Crystal record: CrSnSi (C2)

This crystal was modelled from NbGeSi (C2; itself made from NbGe2 by substitution) by replacing Nb by Cr, then replacing Ge by Sn.

VASP relaxed the cell in PBE, with PBE PAW potentials (Si, Cr_pv, Sn_d), a 500 eV cutoff, Gaussian smearing of 0.1 eV. A copy was also relaxed with the machine-learned potential PET-OMat-S.

Computing times, on virtual CPUs of a shared server
Method | k-points | One run
PBE (VASP) | 8×8×5 | 2.2 min on 16 CPUs
PET-OMat-S | n/a | under 1 s on 1 CPU
One run is the wall time to compute the 9-atom cell from scratch, at fixed geometry with those k-points, plus any analysis of its bands, orbitals and charges, which differs between methods.

The cell's proportions changed by 45% as it relaxed. A machine-learned potential finds that this structure, once disturbed, distorts and gains at least 77 meV per atom. The density of states is a broadened average over interpolated bands, and can be 20% or more from the value at the Fermi level itself. The spins were started parallel, and another order may lie lower.

The crystal is monoclinic (C2). Its primitive cell in POSCAR format:
CrSnSi
1.0
-0.1971 5.262 2.356
-0.1971 -5.262 2.356
6.4284 0 -0.5775
Si Sn Cr
3 3 3
Direct
0.8114 0.5379 0.1696
0.121 0.879 0.5
0.4621 0.1886 0.8304
0.6292 0.8084 0.8597
0.1916 0.3708 0.1403
0.8384 0.1616 0.5
0.0223 0.6217 0.8198
0.5455 0.4545 0.5
0.3783 0.9777 0.1802

Formation energy (eV/atom): PBE gives 0.199, PET-OMat-S gives 0.219
Spin moment per atom (μB): PBE gives 0.61
Volume per atom (Å³): PBE gives 17.58, PET-OMat-S gives 17.15
Density of states at E_F (states/eV per atom): PBE gives 0.59

It has no band gap in PBE, and the states at the Fermi level are mainly Cr d.

At 0 K, PET-OMat-S finds it unstable against strain. In PBE it is unstable against its elements.